Relaxed structures: Ba15ZrCa8Au8

A second Zr atom was put on Ba sites at different distances from the first, in Zr-doped Ba2CaAu. All runs used one cell of 32 atoms, in which the atoms and the lattice relaxed.

Ba15ZrCa8Au8 (I4mm), relaxed in r2SCAN:
{"group": "I4mm", "cell": {"a": 10.997, "c": 21.352}, "sites": [["Au", "8d", 0, 0.2239, 0.9082], ["Au", "8d", 0, 0.2497, 0.4011], ["Ba", "2a", 0, 0, 0.4967], ["Ba", "4b", 0, 0.5, 0.4953], ["Ba", "8c", 0.2421, 0.2421, 0.0008], ["Ba", "8d", 0, 0.2419, 0.1691], ["Ba", "8d", 0, 0.2558, 0.678], ["Ca", "2a", 0, 0, 0.3272], ["Ca", "2a", 0, 0, 0.8229], ["Ca", "4b", 0, 0.5, 0.3319], ["Ca", "8c", 0.2493, 0.2493, 0.8328], ["Zr", "2a", 0, 0, 0.9754]]}

Ba15ZrCa8Au8 (I4mm), relaxed in PBEsol:
{"group": "I4mm", "cell": {"a": 10.849, "c": 20.32}, "sites": [["Au", "8d", 0, 0.2236, 0.9096], ["Au", "8d", 0, 0.249, 0.4021], ["Ba", "2a", 0, 0, 0.4998], ["Ba", "4b", 0, 0.5, 0.4979], ["Ba", "8c", 0.245, 0.245, 0.0029], ["Ba", "8d", 0, 0.2405, 0.1671], ["Ba", "8d", 0, 0.2573, 0.6761], ["Ca", "2a", 0, 0, 0.3258], ["Ca", "2a", 0, 0, 0.8207], ["Ca", "4b", 0, 0.5, 0.3303], ["Ca", "8c", 0.2496, 0.2496, 0.8304], ["Zr", "2a", 0, 0, 0.9813]]}

Ba7ZrCa4Au4 (Fmm2), close pair, relaxed in r2SCAN:
{"group": "Fmm2", "cell": {"a": 15.315, "b": 15.425, "c": 21.125}, "sites": [["Au", "8c", 0, 0.1089, 0.2109], ["Au", "8c", 0, 0.1229, 0.7215], ["Au", "16e", 0.234, 0.1095, 0.2154], ["Ba", "8c", 0, 0.1142, 0.9745], ["Ba", "8c", 0, 0.1332, 0.4445], ["Ba", "8d", 0.1338, 0, 0.6214], ["Ba", "16e", 0.1257, 0.2463, 0.1258], ["Ba", "16e", 0.2423, 0.1241, 0.9526], ["Ca", "8d", 0.1227, 0, 0.3005], ["Ca", "8d", 0.1251, 0, 0.7949], ["Ca", "16e", 0.1267, 0.2483, 0.7908], ["Zr", "8d", 0.1138, 0, 0.144]]}

Ba7ZrCa4Au4 (Fmm2), close pair, relaxed in PBEsol:
{"group": "Fmm2", "cell": {"a": 15.114, "b": 15.228, "c": 20.124}, "sites": [["Au", "8c", 0, 0.1095, 0.2096], ["Au", "8c", 0, 0.1231, 0.7205], ["Au", "16e", 0.2341, 0.1092, 0.2142], ["Ba", "8c", 0, 0.1129, 0.9742], ["Ba", "8c", 0, 0.1341, 0.4473], ["Ba", "8d", 0.1308, 0, 0.6196], ["Ba", "16e", 0.1261, 0.2484, 0.1234], ["Ba", "16e", 0.2415, 0.1237, 0.9552], ["Ca", "8d", 0.1224, 0, 0.3029], ["Ca", "8d", 0.1251, 0, 0.7967], ["Ca", "16e", 0.1266, 0.2482, 0.7929], ["Zr", "8d", 0.1147, 0, 0.1391]]}

Ba7ZrCa4Au4 (Cm), middle pair, relaxed in r2SCAN:
{"group": "Cm", "cell": {"a": 23.732, "b": 10.963, "c": 10.938, "beta": 116.11}, "sites": [["Au", "2a", 0.0938, 0, 0.3274], ["Au", "2a", 0.095, 0.5, 0.8429], ["Au", "2a", 0.0983, 0, 0.8745], ["Au", "2a", 0.1271, 0.5, 0.3714], ["Au", "4b", 0.0935, 0.2487, 0.5984], ["Au", "4b", 0.096, 0.2266, 0.0983], ["Ba", "2a", 0.0026, 0.5, 0.5011], ["Ba", "2a", 0.0085, 0.5, 0.019], ["Ba", "2a", 0.3258, 0, 0.0516], ["Ba", "2a", 0.3264, 0, 0.5961], ["Ba", "2a", 0.3314, 0.5, 0.0788], ["Ba", "2a", 0.5, 0.5, 0.5184], ["Ba", "4b", 0.0012, 0.2397, 0.7676], ["Ba", "4b", 0.3245, 0.2747, 0.3515], ["Ba", "4b", 0.3365, 0.3073, 0.7922], ["Ba", "4b", 0.4963, 0.2668, 0.2395], ["Ca", "2a", 0.165, 0, 0.6686], ["Ca", "2a", 0.1707, 0.5, 0.1503], ["Ca", "2a", 0.1721, 0.5, 0.6789], ["Ca", "2a", 0.1842, 0, 0.1848], ["Ca", "4b", 0.167, 0.2392, 0.4216], ["Ca", "4b", 0.1702, 0.248, 0.9165], ["Zr", "2a", 0.0339, 0, 0.0394], ["Zr", "2a", 0.2576, 0.5, 0.4884]]}

Ba7ZrCa4Au4 (Cm), middle pair, relaxed in PBEsol:
{"group": "Cm", "cell": {"a": 22.947, "b": 10.788, "c": 10.772, "beta": 117.02}, "sites": [["Au", "2a", 0.0917, 0, 0.327], ["Au", "2a", 0.093, 0.5, 0.8393], ["Au", "2a", 0.0988, 0, 0.8753], ["Au", "2a", 0.1241, 0.5, 0.368], ["Au", "4b", 0.0924, 0.2494, 0.5963], ["Au", "4b", 0.0959, 0.2268, 0.0972], ["Ba", "2a", 0.006, 0.5, 0.0124], ["Ba", "2a", 0.3263, 0, 0.051], ["Ba", "2a", 0.3289, 0, 0.6029], ["Ba", "2a", 0.3338, 0.5, 0.0834], ["Ba", "2a", 0.4979, 0.5, 0.5127], ["Ba", "2a", 0.499, 0, 0.4972], ["Ba", "4b", 0.3252, 0.2741, 0.3546], ["Ba", "4b", 0.3376, 0.3093, 0.7954], ["Ba", "4b", 0.4953, 0.2605, 0.238], ["Ba", "4b", 0.4989, 0.2616, 0.7616], ["Ca", "2a", 0.1665, 0, 0.6706], ["Ca", "2a", 0.172, 0.5, 0.1526], ["Ca", "2a", 0.1725, 0.5, 0.6781], ["Ca", "2a", 0.1864, 0, 0.1888], ["Ca", "4b", 0.1695, 0.2393, 0.4252], ["Ca", "4b", 0.1724, 0.2496, 0.9185], ["Zr", "2a", 0.0298, 0, 0.0356], ["Zr", "2a", 0.2614, 0.5, 0.4943]]}

Ba7ZrCa4Au4 (Imm2), far pair, relaxed in r2SCAN:
{"group": "Imm2", "cell": {"a": 10.449, "b": 11.316, "c": 21.355}, "sites": [["Au", "4c", 0.249, 0, 0.0762], ["Au", "4c", 0.2495, 0.5, 0.1036], ["Au", "4d", 0, 0.2149, 0.0886], ["Au", "4d", 0, 0.2815, 0.59], ["Ba", "2a", 0, 0, 0.5084], ["Ba", "2b", 0, 0.5, 0.0094], ["Ba", "4c", 0.2193, 0.5, 0.3554], ["Ba", "4c", 0.2271, 0.5, 0.8225], ["Ba", "4d", 0, 0.2158, 0.8278], ["Ba", "4d", 0, 0.2326, 0.3212], ["Ba", "8e", 0.2489, 0.258, 0.4942], ["Ca", "2a", 0, 0, 0.1716], ["Ca", "2a", 0, 0, 0.6755], ["Ca", "2b", 0, 0.5, 0.1789], ["Ca", "2b", 0, 0.5, 0.6717], ["Ca", "8e", 0.2499, 0.2494, 0.6643], ["Zr", "2a", 0, 0, 0.0194], ["Zr", "2b", 0, 0.5, 0.5233]]}

Ba7ZrCa4Au4 (Imm2), far pair, relaxed in PBEsol:
{"group": "Imm2", "cell": {"a": 10.433, "b": 10.94, "c": 20.415}, "sites": [["Au", "4c", 0.2486, 0, 0.0756], ["Au", "4c", 0.2498, 0.5, 0.0998], ["Au", "4d", 0, 0.2195, 0.0888], ["Au", "4d", 0, 0.2748, 0.5898], ["Ba", "2a", 0, 0, 0.5018], ["Ba", "2b", 0, 0.5, 0.0064], ["Ba", "4c", 0.2053, 0.5, 0.3552], ["Ba", "4c", 0.212, 0.5, 0.8264], ["Ba", "4d", 0, 0.2007, 0.8332], ["Ba", "4d", 0, 0.2202, 0.3214], ["Ba", "8e", 0.249, 0.2526, 0.4924], ["Ca", "2a", 0, 0, 0.1733], ["Ca", "2a", 0, 0, 0.6723], ["Ca", "2b", 0, 0.5, 0.1779], ["Ca", "2b", 0, 0.5, 0.6735], ["Ca", "8e", 0.2493, 0.25, 0.6677], ["Zr", "2a", 0, 0, 0.0157], ["Zr", "2b", 0, 0.5, 0.5214]]}
